Relaxed structures: YSc2In2N5

A uniaxial stress strained YSc2In2N5 along [0001]. Positive strain is tensile. The atoms and the rest of the lattice relaxed, so that the only stress is the imposed one.

YSc2In2N5 (R3m), +0.5% uniaxial strain along [0001], relaxed in r2SCAN (VASP):
{"group": "R3m", "cell": {"a": 3.297, "c": 40.192}, "sites": [["In", "3a", 0, 0, 0.1991], ["In", "3a", 0, 0, 0.7983], ["N", "3a", 0, 0, 0.0974], ["N", "3a", 0, 0, 0.3033], ["N", "3a", 0, 0, 0.4984], ["N", "3a", 0, 0, 0.7009], ["N", "3a", 0, 0, 0.8991], ["Sc", "3a", 0, 0, 0.0025], ["Sc", "3a", 0, 0, 0.4001], ["Y", "3a", 0, 0, 0.6008]]}

YSc2In2N5 (R3m), +0.5% uniaxial strain along [0001], relaxed in PBEsol (VASP):
{"group": "R3m", "cell": {"a": 3.279, "c": 39.912}, "sites": [["In", "3a", 0, 0, 0.2019], ["In", "3a", 0, 0, 0.8007], ["N", "3a", 0, 0, 0.1005], ["N", "3a", 0, 0, 0.2992], ["N", "3a", 0, 0, 0.5017], ["N", "3a", 0, 0, 0.6966], ["N", "3a", 0, 0, 0.903], ["Sc", "3a", 0, 0, 0.6], ["Sc", "3a", 0, 0, 0.9974], ["Y", "3a", 0, 0, 0.399]]}

YSc2In2N5 (R3m), +1% uniaxial strain along [0001], relaxed in r2SCAN (VASP):
{"group": "R3m", "cell": {"a": 3.294, "c": 40.392}, "sites": [["In", "3a", 0, 0, 0.2017], ["In", "3a", 0, 0, 0.8009], ["N", "3a", 0, 0, 0.1008], ["N", "3a", 0, 0, 0.2991], ["N", "3a", 0, 0, 0.5016], ["N", "3a", 0, 0, 0.6967], ["N", "3a", 0, 0, 0.9026], ["Sc", "3a", 0, 0, 0.5999], ["Sc", "3a", 0, 0, 0.9975], ["Y", "3a", 0, 0, 0.3991]]}

YSc2In2N5 (R3m), +1% uniaxial strain along [0001], relaxed in PBEsol (VASP):
{"group": "R3m", "cell": {"a": 3.276, "c": 40.111}, "sites": [["In", "3a", 0, 0, 0.1993], ["In", "3a", 0, 0, 0.7981], ["N", "3a", 0, 0, 0.097], ["N", "3a", 0, 0, 0.3034], ["N", "3a", 0, 0, 0.4984], ["N", "3a", 0, 0, 0.7008], ["N", "3a", 0, 0, 0.8995], ["Sc", "3a", 0, 0, 0.0025], ["Sc", "3a", 0, 0, 0.3999], ["Y", "3a", 0, 0, 0.6011]]}

YSc2In2N5 (R3m), +1.5% uniaxial strain along [0001], relaxed in r2SCAN (VASP):
{"group": "R3m", "cell": {"a": 3.291, "c": 40.592}, "sites": [["In", "3a", 0, 0, 0.1991], ["In", "3a", 0, 0, 0.7983], ["N", "3a", 0, 0, 0.0974], ["N", "3a", 0, 0, 0.3033], ["N", "3a", 0, 0, 0.4984], ["N", "3a", 0, 0, 0.7009], ["N", "3a", 0, 0, 0.8992], ["Sc", "3a", 0, 0, 0.0025], ["Sc", "3a", 0, 0, 0.4001], ["Y", "3a", 0, 0, 0.6009]]}

YSc2In2N5 (R3m), +1.5% uniaxial strain along [0001], relaxed in PBEsol (VASP):
{"group": "R3m", "cell": {"a": 3.273, "c": 40.309}, "sites": [["In", "3a", 0, 0, 0.2019], ["In", "3a", 0, 0, 0.8006], ["N", "3a", 0, 0, 0.1005], ["N", "3a", 0, 0, 0.2992], ["N", "3a", 0, 0, 0.5016], ["N", "3a", 0, 0, 0.6966], ["N", "3a", 0, 0, 0.903], ["Sc", "3a", 0, 0, 0.6001], ["Sc", "3a", 0, 0, 0.9975], ["Y", "3a", 0, 0, 0.3989]]}

YSc2In2N5 (R3m), +1.5% uniaxial strain along [0001], other dimensions held, relaxed in r2SCAN (VASP):
{"group": "R3m", "cell": {"a": 3.3, "c": 40.592}, "sites": [["In", "3a", 0, 0, 0.1991], ["In", "3a", 0, 0, 0.7983], ["N", "3a", 0, 0, 0.0974], ["N", "3a", 0, 0, 0.3033], ["N", "3a", 0, 0, 0.4984], ["N", "3a", 0, 0, 0.7009], ["N", "3a", 0, 0, 0.8992], ["Sc", "3a", 0, 0, 0.0025], ["Sc", "3a", 0, 0, 0.4001], ["Y", "3a", 0, 0, 0.6009]]}

YSc2In2N5 (R3m), +1.5% uniaxial strain along [0001], other dimensions held, relaxed in PBEsol (VASP):
{"group": "R3m", "cell": {"a": 3.282, "c": 40.309}, "sites": [["In", "3a", 0, 0, 0.2019], ["In", "3a", 0, 0, 0.8006], ["N", "3a", 0, 0, 0.1005], ["N", "3a", 0, 0, 0.2992], ["N", "3a", 0, 0, 0.5016], ["N", "3a", 0, 0, 0.6966], ["N", "3a", 0, 0, 0.9031], ["Sc", "3a", 0, 0, 0.6001], ["Sc", "3a", 0, 0, 0.9975], ["Y", "3a", 0, 0, 0.3989]]}
